Relaxed structures: Sr6CN2Te

Hydrostatic pressure was applied to Sr6CN2Te. The atoms and the lattice relaxed at each pressure.

Sr6CN2Te (P4/mmm), at 2 GPa, relaxed in PBEsol (VASP):
{"group": "P4/mmm", "cell": {"a": 4.943, "c": 9.974}, "sites": [["C", "1a", 0, 0, 0], ["N", "2h", 0.5, 0.5, 0.2522], ["Sr", "1c", 0.5, 0.5, 0], ["Sr", "1d", 0.5, 0.5, 0.5], ["Sr", "4i", 0, 0.5, 0.2183], ["Te", "1b", 0, 0, 0.5]]}

Sr6CN2Te (P4/mmm), at 4 GPa, relaxed in PBEsol (VASP):
{"group": "P4/mmm", "cell": {"a": 4.885, "c": 9.875}, "sites": [["C", "1a", 0, 0, 0], ["N", "2h", 0.5, 0.5, 0.2529], ["Sr", "1c", 0.5, 0.5, 0], ["Sr", "1d", 0.5, 0.5, 0.5], ["Sr", "4i", 0, 0.5, 0.2179], ["Te", "1b", 0, 0, 0.5]]}
